Relaxed structures: Ir2CoNiAl4

One point defect at a time was put into Ir2CoNiAl4: Al-on-Ni antisite; O interstitial. The perfect cell has 32 atoms. Its lattice was held, and the atoms relaxed.

A neutral Al-on-Ni antisite in Ir2CoNiAl4 (P4/mmm), 32-atom cell, spin-polarized, relaxed in r2SCAN:
{"group": "I4/mmm", "cell": {"a": 8.359, "c": 11.646}, "sites": [["Al", "2b", 0, 0, 0.5], ["Al", "16n", 0, 0.2475, 0.1257], ["Al", "16n", 0, 0.2603, 0.3703], ["Co", "4d", 0, 0.5, 0.25], ["Co", "4e", 0, 0, 0.2562], ["Ir", "8f", 0.25, 0.25, 0.25], ["Ir", "8h", 0.2475, 0.2475, 0.5], ["Ni", "2a", 0, 0, 0], ["Ni", "4c", 0, 0.5, 0]]}

A neutral Al-on-Ni antisite in Ir2CoNiAl4 (P4/mmm), 32-atom cell, spin-polarized, relaxed in PBEsol:
{"group": "I4/mmm", "cell": {"a": 8.318, "c": 11.648}, "sites": [["Al", "2b", 0, 0, 0.5], ["Al", "16n", 0, 0.2469, 0.1252], ["Al", "16n", 0, 0.2618, 0.3706], ["Co", "4d", 0, 0.5, 0.25], ["Co", "4e", 0, 0, 0.2572], ["Ir", "8f", 0.25, 0.25, 0.25], ["Ir", "8h", 0.247, 0.247, 0.5], ["Ni", "2a", 0, 0, 0], ["Ni", "4c", 0, 0.5, 0]]}

A neutral O interstitial in Ir2CoNiAl4 (P4/mmm), 32-atom cell, spin-polarized, relaxed in r2SCAN:
{"group": "I4mm", "cell": {"a": 8.359, "c": 11.646}, "sites": [["Al", "8d", 0, 0.2428, 0.1289], ["Al", "8d", 0, 0.2469, 0.629], ["Al", "8d", 0, 0.2573, 0.3852], ["Al", "8d", 0, 0.2589, 0.8788], ["Co", "2a", 0, 0, 0.51], ["Co", "2a", 0, 0, 0.9683], ["Co", "4b", 0, 0.5, 0.0087], ["Ir", "8c", 0.2484, 0.2484, 0.0053], ["Ir", "8c", 0.2489, 0.2489, 0.2557], ["Ni", "2a", 0, 0, 0.2958], ["Ni", "2a", 0, 0, 0.7504], ["Ni", "4b", 0, 0.5, 0.2528], ["O", "2a", 0, 0, 0.1327]]}

A neutral O interstitial in Ir2CoNiAl4 (P4/mmm), 32-atom cell, spin-polarized, relaxed in PBEsol:
{"group": "I4mm", "cell": {"a": 8.318, "c": 11.648}, "sites": [["Al", "8d", 0, 0.2444, 0.1302], ["Al", "8d", 0, 0.2478, 0.6294], ["Al", "8d", 0, 0.2579, 0.3846], ["Al", "8d", 0, 0.2581, 0.878], ["Co", "2a", 0, 0, 0.511], ["Co", "2a", 0, 0, 0.9697], ["Co", "4b", 0, 0.5, 0.0081], ["Ir", "8c", 0.2479, 0.2479, 0.0051], ["Ir", "8c", 0.2489, 0.2489, 0.2556], ["Ni", "2a", 0, 0, 0.2965], ["Ni", "2a", 0, 0, 0.751], ["Ni", "4b", 0, 0.5, 0.2521], ["O", "2a", 0, 0, 0.1321]]}
